Relaxed structures: Rh5NiS8

One point defect at a time was put into Rh5NiS8: S vacancy (next to 4 Rh); Ni-on-S antisite (next to 1 Ni and 3 Rh); Rh vacancy (4-fold site). The perfect cell has 28 atoms. Its lattice was held, and the atoms relaxed.

Rh5NiS8 (I-4m2), relaxed in r2SCAN:
{"group": "I-4m2", "cell": {"a": 6.889, "c": 9.742}, "sites": [["Ni", "2a", 0, 0, 0], ["Rh", "2c", 0, 0.5, 0.25], ["Rh", "8i", 0, 0.2537, 0.6268], ["S", "8i", 0, 0.2323, 0.3833], ["S", "8i", 0, 0.2598, 0.8701]]}

Rh5NiS8 (I-4m2), relaxed in PBEsol:
{"group": "I-4m2", "cell": {"a": 6.824, "c": 9.651}, "sites": [["Ni", "2a", 0, 0, 0], ["Rh", "2c", 0, 0.5, 0.25], ["Rh", "8i", 0, 0.2547, 0.6273], ["S", "8i", 0, 0.2323, 0.3834], ["S", "8i", 0, 0.259, 0.8706]]}

A neutral S vacancy (next to 4 Rh) in Rh5NiS8 (I-4m2), 28-atom cell, relaxed in r2SCAN:
27
Lattice="4.8711 0 4.8711 4.8711 0 -4.8711 0 9.7421 0" pbc="T T T"
S 3.76 3.763 -3.719
Rh 3.681 6.072 -3.598
Rh 6.104 1.24 -1.254
S 3.592 6.129 -1.279
Rh 3.604 8.489 -1.267
S 6.184 3.627 -1.239
Rh 1.273 6.072 -1.191
S 5.988 8.599 -1.165
S 3.726 1.127 -1.145
S 1.152 3.763 -1.111
Ni 4.847 4.894 -0.024
S 5.996 1.123 1.125
S 1.132 6.009 1.132
S 3.706 8.599 1.117
Rh 3.617 1.24 1.233
Rh 6.085 8.493 1.214
S 8.457 8.457 1.216
S 1.254 1.27 1.254
Rh 1.259 3.637 1.259
S 3.632 3.627 1.313
S 6.145 6.127 1.274
Rh 7.3 2.432 2.429
Rh 2.437 7.299 2.437
S 3.601 1.302 3.601
S 6.087 8.457 3.586
Rh 3.704 3.63 3.704
Ni 4.846 0.037 4.846

A neutral S vacancy (next to 4 Rh) in Rh5NiS8 (I-4m2), 28-atom cell, relaxed in PBEsol:
27
Lattice="4.8255 0 4.8255 4.8255 0 -4.8255 0 9.651 0" pbc="T T T"
S 3.727 3.72 -3.677
Rh 3.652 6.008 -3.581
Rh 6.051 1.237 -1.253
S 3.552 6.067 -1.274
Rh 3.561 8.404 -1.264
S 6.133 3.607 -1.219
Rh 1.245 6.008 -1.174
S 5.932 8.518 -1.152
S 3.695 1.115 -1.13
S 1.149 3.72 -1.098
Ni 4.806 4.847 -0.02
S 5.932 1.123 1.107
S 1.134 5.941 1.134
S 3.674 8.518 1.107
S 1.231 1.242 1.231
Rh 3.573 1.237 1.225
Rh 6.027 8.419 1.202
S 8.379 8.373 1.191
Rh 1.251 3.584 1.251
S 3.606 3.607 1.307
S 6.09 6.071 1.265
Rh 7.23 2.404 2.404
Rh 2.419 7.229 2.419
S 3.57 1.308 3.57
S 6.016 8.373 3.554
Rh 3.678 3.625 3.678
Ni 4.797 0.035 4.797

A neutral Ni-on-S antisite (next to 1 Ni and 3 Rh) in Rh5NiS8 (I-4m2), 28-atom cell, relaxed in r2SCAN:
28
Lattice="4.8711 0 4.8711 4.8711 0 -4.8711 0 9.7421 0" pbc="T T T"
S 3.595 8.475 -3.593
S 6.131 3.595 -1.29
S 3.608 6.113 -1.263
S 1.278 8.475 -1.276
S 3.716 1.114 -1.155
Rh 6.112 1.276 -1.25
Rh 3.654 8.479 -1.217
S 6.015 8.648 -1.131
Ni 4.874 4.86 0.003
Ni 0.201 9.554 0.201
S 5.988 1.144 1.117
S 8.572 3.735 1.079
S 1.12 6.021 1.12
S 3.74 8.648 1.144
Rh 3.621 1.276 1.241
Rh 1.206 3.666 1.206
Rh 8.498 6.098 1.236
Rh 6.095 8.515 1.224
S 1.294 1.298 1.294
S 3.581 3.595 1.26
S 6.126 6.136 1.255
Rh 7.296 2.442 2.425
Rh 2.425 7.328 2.425
Rh 3.582 3.662 3.582
Rh 6.107 6.098 3.627
Ni 3.661 1.231 3.661
S 5.95 3.735 3.701
S 3.73 6.042 3.73

A neutral Rh vacancy (4-fold site) in Rh5NiS8 (I-4m2), 28-atom cell, relaxed in r2SCAN:
{"group": "P-4m2", "cell": {"a": 6.889, "c": 9.742}, "sites": [["Ni", "2g", 0, 0.5, 0.2504], ["Rh", "1b", 0.5, 0.5, 0], ["Rh", "4j", 0, 0.2495, 0.8744], ["Rh", "4k", 0.2457, 0.5, 0.6262], ["S", "4j", 0, 0.2394, 0.1208], ["S", "4j", 0, 0.266, 0.6337], ["S", "4k", 0.2324, 0.5, 0.8674], ["S", "4k", 0.2607, 0.5, 0.3817]]}

A neutral Rh vacancy (4-fold site) in Rh5NiS8 (I-4m2), 28-atom cell, relaxed in PBEsol:
{"group": "P-4m2", "cell": {"a": 6.824, "c": 9.651}, "sites": [["Ni", "2g", 0, 0.5, 0.2497], ["Rh", "1b", 0.5, 0.5, 0], ["Rh", "4j", 0, 0.2488, 0.8742], ["Rh", "4k", 0.2454, 0.5, 0.6257], ["S", "4j", 0, 0.2401, 0.1201], ["S", "4j", 0, 0.2636, 0.6321], ["S", "4k", 0.2326, 0.5, 0.8669], ["S", "4k", 0.2616, 0.5, 0.3806]]}
